Sc3Al2BN6 (C2/m)

This crystal was modelled from ScAlN2 (P4/mmm; itself made from ScN by substitution) by replacing 33.3% of the Al by Ga in an ordered pattern, then replacing Ga by B.

PBEsol: plane-wave DFT (our DFT code), gave the structure
HSE06: hybrid DFT (VASP), at the PBEsol geometry
MACE-MPA-0: machine-learned potential, relaxed for itself
r2SCAN: meta-GGA DFT (our DFT code), at the PBEsol geometry

Computing times, on virtual CPUs of a shared Intel Xeon (Granite Rapids) server
Method | k-points | One run
PBEsol (our DFT code) | 6×6×4 | 40 s on 1 CPU
r2SCAN (our DFT code) | 6×6×4 | 42 s on 1 CPU
HSE06 (VASP) | 3×3×2 | not given
MACE-MPA-0 | n/a | under 1 s on 1 CPU
One run is the wall time to compute the 12-atom cell from scratch, at fixed geometry with those k-points, plus any analysis of its bands, orbitals and charges, which differs between methods.

An atom moved by 0.9 Å as the cell relaxed, so its bonds may not be those that it was built with. A machine-learned potential finds that this structure, once disturbed, distorts and gains at least 164 meV per atom.

The crystal is monoclinic, C2/m (No. 12), with a = 9.765 Å, b = 4.396 Å, c = 5.974 Å, β = 103.0°. Its sites are N 4i (0.399, 0, 0.284), 2c (0, 0, 1/2), 4i (0.699, 0, 0.274), 2a (0, 0, 0); B 2d (0, 1/2, 1/2); Al 4i (0.120, 0, 0.774); Sc 4i (0.182, 0, 0.327), 2b (0, 1/2, 0). Sc has 6 N at 2.15 to 2.40 Å; Al has 5 N at 1.78 to 2.23 Å.

Property | Method and value
Band gap (eV) | PBEsol gives 0.13, HSE06 gives 1.19, r2SCAN gives 0.49
Formation energy (eV/atom) | PBEsol gives −1.285, MACE-MPA-0 gives −1.223
Volume per atom (Å³) | PBEsol gives 10.41, MACE-MPA-0 gives 10.80
Bulk modulus (GPa) | PBEsol gives 171
Harmonic-mean hole mass (m_e) | r2SCAN gives 0.45
Shear modulus (GPa) | PBEsol gives 88

The PBEsol gap is so narrow that the bands may be crossed or inverted.

At 0 K, PBEsol finds it unstable, with imaginary vibration at the zone centre (down to 683i cm⁻¹).